Relaxed structures: YNbO4

Shear strain was applied to YNbO4 between [100] and [010]. The strain is the decrease of the right angle between them, in hundredths of a radian. Only the atoms relaxed in the strained cells.

YNbO4 (C2/c), +1.12% shear strain between [100] and [010], relaxed in HSE06 (VASP):
{"group": "P-1", "cell": {"a": 5.068, "b": 5.287, "c": 6.482, "alpha": 111.8, "beta": 110.7, "gamma": 94.37}, "sites": [["Nb", "2i", 0.1423, 0.3925, 0.7876], ["O", "2i", 0.0104, 0.7131, 0.9352], ["O", "2i", 0.2068, 0.8671, 0.4182], ["O", "2i", 0.2892, 0.4491, 0.5818], ["O", "2i", 0.4247, 0.2214, 0.935], ["Y", "2i", 0.3797, 0.1298, 0.258]]}

YNbO4 (C2/c), +1.12% shear strain between [100] and [010], relaxed in PBEsol (VASP):
{"group": "P-1", "cell": {"a": 5.055, "b": 5.275, "c": 6.443, "alpha": 111.71, "beta": 110.6, "gamma": 94.8}, "sites": [["Nb", "2i", 0.1438, 0.3941, 0.7901], ["O", "2i", 0.0065, 0.7147, 0.9374], ["O", "2i", 0.2089, 0.8693, 0.4216], ["O", "2i", 0.2882, 0.4482, 0.5782], ["O", "2i", 0.4315, 0.223, 0.9375], ["Y", "2i", 0.3801, 0.1301, 0.2589]]}

YNbO4 (C2/c), +1.12% shear strain between [100] and [010], relaxed in r2SCAN (VASP):
{"group": "P-1", "cell": {"a": 5.092, "b": 5.296, "c": 6.501, "alpha": 111.89, "beta": 110.87, "gamma": 94.1}, "sites": [["Nb", "2i", 0.1407, 0.3911, 0.7845], ["O", "2i", 0.0122, 0.7143, 0.9355], ["O", "2i", 0.2086, 0.8704, 0.4208], ["O", "2i", 0.2884, 0.45, 0.5792], ["O", "2i", 0.4233, 0.2208, 0.9352], ["Y", "2i", 0.3792, 0.1293, 0.2572]]}

YNbO4 (C2/c), +2.25% shear strain between [100] and [010], relaxed in HSE06 (VASP):
{"group": "P-1", "cell": {"a": 5.068, "b": 5.287, "c": 6.449, "alpha": 111.51, "beta": 110.43, "gamma": 94.37}, "sites": [["Nb", "2i", 0.1406, 0.3911, 0.7873], ["O", "2i", 0.0105, 0.7128, 0.9351], ["O", "2i", 0.2066, 0.8672, 0.4183], ["O", "2i", 0.2894, 0.4494, 0.5817], ["O", "2i", 0.4242, 0.2209, 0.9346], ["Y", "2i", 0.3805, 0.1306, 0.2581]]}

YNbO4 (C2/c), +2.25% shear strain between [100] and [010], relaxed in PBEsol (VASP):
{"group": "P-1", "cell": {"a": 5.055, "b": 5.275, "c": 6.41, "alpha": 111.42, "beta": 110.32, "gamma": 94.79}, "sites": [["Nb", "2i", 0.1424, 0.393, 0.7899], ["O", "2i", 0.0067, 0.7147, 0.9371], ["O", "2i", 0.2084, 0.8692, 0.4215], ["O", "2i", 0.2885, 0.4486, 0.5779], ["O", "2i", 0.4315, 0.223, 0.9374], ["Y", "2i", 0.3808, 0.1307, 0.2589]]}

YNbO4 (C2/c), +2.25% shear strain between [100] and [010], relaxed in r2SCAN (VASP):
{"group": "P-1", "cell": {"a": 5.092, "b": 5.296, "c": 6.467, "alpha": 111.59, "beta": 110.59, "gamma": 94.09}, "sites": [["Nb", "2i", 0.139, 0.3898, 0.7843], ["O", "2i", 0.0124, 0.7141, 0.9355], ["O", "2i", 0.2084, 0.8705, 0.4209], ["O", "2i", 0.2886, 0.4503, 0.5791], ["O", "2i", 0.4229, 0.2204, 0.9347], ["Y", "2i", 0.3799, 0.13, 0.2572]]}

YNbO4 (C2/c), +3.38% shear strain between [100] and [010], relaxed in HSE06 (VASP):
{"group": "P-1", "cell": {"a": 5.068, "b": 5.287, "c": 6.416, "alpha": 111.22, "beta": 110.15, "gamma": 94.36}, "sites": [["Nb", "2i", 0.1387, 0.3895, 0.7869], ["O", "2i", 0.0106, 0.7124, 0.9349], ["O", "2i", 0.2065, 0.8675, 0.4185], ["O", "2i", 0.2897, 0.4497, 0.5815], ["O", "2i", 0.4234, 0.2202, 0.9341], ["Y", "2i", 0.3813, 0.1315, 0.2582]]}

YNbO4 (C2/c), +3.38% shear strain between [100] and [010], relaxed in PBEsol (VASP):
{"group": "P-1", "cell": {"a": 5.055, "b": 5.275, "c": 6.377, "alpha": 111.13, "beta": 110.05, "gamma": 94.79}, "sites": [["Nb", "2i", 0.1409, 0.3918, 0.7895], ["O", "2i", 0.0071, 0.7146, 0.9367], ["O", "2i", 0.208, 0.8692, 0.4216], ["O", "2i", 0.2888, 0.4491, 0.5777], ["O", "2i", 0.4313, 0.2229, 0.937], ["Y", "2i", 0.3815, 0.1314, 0.2589]]}

YNbO4 (C2/c), +3.38% shear strain between [100] and [010], relaxed in r2SCAN (VASP):
{"group": "P-1", "cell": {"a": 5.092, "b": 5.296, "c": 6.433, "alpha": 111.3, "beta": 110.32, "gamma": 94.09}, "sites": [["Nb", "2i", 0.1372, 0.3884, 0.7839], ["O", "2i", 0.0127, 0.7139, 0.9354], ["O", "2i", 0.2083, 0.8707, 0.4211], ["O", "2i", 0.2888, 0.4507, 0.5789], ["O", "2i", 0.4222, 0.2199, 0.9341], ["Y", "2i", 0.3806, 0.1308, 0.2573]]}
